Relaxed structures: CuSnBi

In CuSnBi, one Sn atom in 8 was replaced by Al, In or Sb. All runs used one cell of 24 atoms, in which the atoms and the lattice relaxed.

CuSnBi (F-43m), relaxed in r2SCAN:
{"group": "F-43m", "cell": {"a": 6.628}, "sites": [["Bi", "4c", 0.25, 0.25, 0.25], ["Cu", "4a", 0, 0, 0], ["Sn", "4d", 0.25, 0.25, 0.75]]}

CuSnBi (F-43m), relaxed in r2SCAN+SOC:
{"group": "F-43m", "cell": {"a": 6.648}, "sites": [["Bi", "4c", 0.25, 0.25, 0.25], ["Cu", "4a", 0, 0, 0], ["Sn", "4d", 0.25, 0.25, 0.75]]}

Al substituting for Sn in CuSnBi (F-43m), 1 in 8, relaxed in r2SCAN:
{"group": "F-43m", "cell": {"a": 13.19}, "sites": [["Al", "4d", 0.25, 0.25, 0.75], ["Bi", "4a", 0, 0, 0], ["Bi", "4b", 0, 0, 0.5], ["Bi", "24g", 0.0035, 0.25, 0.75], ["Cu", "16e", 0.1258, 0.1258, 0.1258], ["Cu", "16e", 0.1314, 0.1314, 0.6314], ["Sn", "4c", 0.25, 0.25, 0.25], ["Sn", "24f", 0, 0, 0.2508]]}

Al substituting for Sn in CuSnBi (F-43m), 1 in 8, relaxed in PBEsol:
{"group": "F-43m", "cell": {"a": 13.083}, "sites": [["Al", "4d", 0.25, 0.25, 0.75], ["Bi", "4a", 0, 0, 0], ["Bi", "4b", 0, 0, 0.5], ["Bi", "24g", 0.0033, 0.25, 0.75], ["Cu", "16e", 0.1257, 0.1257, 0.1257], ["Cu", "16e", 0.1303, 0.1303, 0.6303], ["Sn", "4c", 0.25, 0.25, 0.25], ["Sn", "24f", 0, 0, 0.2506]]}

Al substituting for Sn in CuSnBi (F-43m), 1 in 8, relaxed in r2SCAN+SOC:
{"group": "F-43m", "cell": {"a": 13.226}, "sites": [["Al", "4d", 0.25, 0.25, 0.75], ["Bi", "4a", 0, 0, 0], ["Bi", "4b", 0, 0, 0.5], ["Bi", "24g", 0.0038, 0.25, 0.75], ["Cu", "16e", 0.1257, 0.1257, 0.1257], ["Cu", "16e", 0.1314, 0.1314, 0.6314], ["Sn", "4c", 0.25, 0.25, 0.25], ["Sn", "24f", 0, 0, 0.2509]]}

In substituting for Sn in CuSnBi (F-43m), 1 in 8, relaxed in r2SCAN:
{"group": "F-43m", "cell": {"a": 13.236}, "sites": [["Bi", "4a", 0, 0, 0], ["Bi", "4b", 0, 0, 0.5], ["Bi", "24g", 0.0012, 0.25, 0.75], ["Cu", "16e", 0.125, 0.125, 0.625], ["Cu", "16e", 0.1256, 0.1256, 0.1256], ["In", "4d", 0.25, 0.25, 0.75], ["Sn", "4c", 0.25, 0.25, 0.25], ["Sn", "24f", 0, 0, 0.2499]]}

In substituting for Sn in CuSnBi (F-43m), 1 in 8, relaxed in PBEsol:
{"group": "F-43m", "cell": {"a": 13.124}, "sites": [["Bi", "4a", 0, 0, 0], ["Bi", "4b", 0, 0, 0.5], ["Bi", "24g", 0.0012, 0.25, 0.75], ["Cu", "16e", 0.1248, 0.1248, 0.6248], ["Cu", "16e", 0.1253, 0.1253, 0.1253], ["In", "4d", 0.25, 0.25, 0.75], ["Sn", "4c", 0.25, 0.25, 0.25], ["Sn", "24f", 0, 0, 0.2499]]}

In substituting for Sn in CuSnBi (F-43m), 1 in 8, relaxed in r2SCAN+SOC:
{"group": "F-43m", "cell": {"a": 13.276}, "sites": [["Bi", "4a", 0, 0, 0], ["Bi", "4b", 0, 0, 0.5], ["Bi", "24g", 0.0014, 0.25, 0.75], ["Cu", "16e", 0.1249, 0.1249, 0.6249], ["Cu", "16e", 0.1256, 0.1256, 0.1256], ["In", "4d", 0.25, 0.25, 0.75], ["Sn", "4c", 0.25, 0.25, 0.25], ["Sn", "24f", 0, 0, 0.2501]]}

Sb substituting for Sn in CuSnBi (F-43m), 1 in 8, relaxed in r2SCAN:
{"group": "F-43m", "cell": {"a": 13.269}, "sites": [["Bi", "4a", 0, 0, 0], ["Bi", "4b", 0, 0, 0.5], ["Bi", "24g", 0.0013, 0.25, 0.25], ["Cu", "16e", 0.1258, 0.1258, 0.1258], ["Cu", "16e", 0.1263, 0.1263, 0.6263], ["Sb", "4d", 0.25, 0.25, 0.75], ["Sn", "4c", 0.25, 0.25, 0.25], ["Sn", "24f", 0, 0, 0.2503]]}

Sb substituting for Sn in CuSnBi (F-43m), 1 in 8, relaxed in PBEsol:
{"group": "F-43m", "cell": {"a": 13.158}, "sites": [["Bi", "4a", 0, 0, 0], ["Bi", "4b", 0, 0, 0.5], ["Bi", "24g", 0.0011, 0.25, 0.25], ["Cu", "16e", 0.1256, 0.1256, 0.1256], ["Cu", "16e", 0.126, 0.126, 0.626], ["Sb", "4d", 0.25, 0.25, 0.75], ["Sn", "4c", 0.25, 0.25, 0.25], ["Sn", "24f", 0, 0, 0.2502]]}

Sb substituting for Sn in CuSnBi (F-43m), 1 in 8, relaxed in r2SCAN+SOC:
{"group": "F-43m", "cell": {"a": 13.309}, "sites": [["Bi", "4a", 0, 0, 0], ["Bi", "4b", 0, 0, 0.5], ["Bi", "24g", 0.0016, 0.25, 0.25], ["Cu", "16e", 0.1256, 0.1256, 0.1256], ["Cu", "16e", 0.127, 0.127, 0.627], ["Sb", "4d", 0.25, 0.25, 0.75], ["Sn", "4c", 0.25, 0.25, 0.25], ["Sn", "24f", 0, 0, 0.2503]]}

Sb substituting for Sn in CuSnBi (F-43m), 1 in 8, relaxed in HSE06:
{"group": "F-43m", "cell": {"a": 13.306}, "sites": [["Bi", "4a", 0, 0, 0], ["Bi", "4b", 0, 0, 0.5], ["Bi", "24g", 0.0007, 0.25, 0.25], ["Cu", "16e", 0.1246, 0.1246, 0.1246], ["Cu", "16e", 0.1258, 0.1258, 0.6258], ["Sb", "4d", 0.25, 0.25, 0.75], ["Sn", "4c", 0.25, 0.25, 0.25], ["Sn", "24f", 0, 0, 0.2501]]}
